Computed properties of CaCu3PdZn2 (Fmm2)

CaCu3PdZn2 was built from CaCu4Zn2 (Immm) by replacing 25% of the Cu by Pd in an ordered pattern.

r2SCAN: meta-GGA DFT (VASP), gave the structure
PET-OMAD-S: machine-learned potential, relaxed for itself

Computing times, on virtual CPUs of a shared Intel Xeon server
Method | k-points | One run
r2SCAN (VASP) | 9×9×9 | not given
r2SCAN (GPAW) | 9×9×9 | 5.4 min on 8 CPUs
PET-OMAD-S | n/a | under 1 s on 1 CPU
One run is the wall time to compute the 7-atom cell from scratch, at fixed geometry with those k-points, plus any analysis of its bands, orbitals and charges, which differs between methods.

The density of states is a broadened average over interpolated bands, and can be 20% or more from the value at the Fermi level itself.

The crystal is orthorhombic (Fmm2). Its primitive cell in JSON:
{"lattice_angstrom": [[-2.5014, 3.2277, 3.2277], [2.5014, -3.2803, 3.2803], [2.5014, 3.2803, -3.2803]], "species": ["Ca", "Pd", "Cu", "Cu", "Cu", "Zn", "Zn"], "fractional": [[0.9945, 0.9972, 0.9972], [0.6139, 0.307, 0.307], [0.3738, 0.6869, 0.6869], [0.0088, 0.3093, 0.6995], [0.0088, 0.6995, 0.3093], [0.5001, 0.25, 0.75], [0.5001, 0.75, 0.25]]}

Property | Method and value
Formation energy (eV/atom) | r2SCAN gives −0.258, PET-OMAD-S gives −0.249
Volume per atom (Å³) | r2SCAN gives 15.13, PET-OMAD-S gives 14.71
Bulk modulus (GPa) | PET-OMAD-S gives 101
Density of states within 0.4 eV of E_F (states/eV per atom) | r2SCAN gives 0.32

It has no band gap in r2SCAN.

At 0 K, PET-OMAD-S finds no imaginary vibration in a supercell of 56 atoms. Its r2SCAN energy of mixing from CaCu4Zn2 and CaPd4Zn2 in the I4/mmm structure is −30 meV/atom.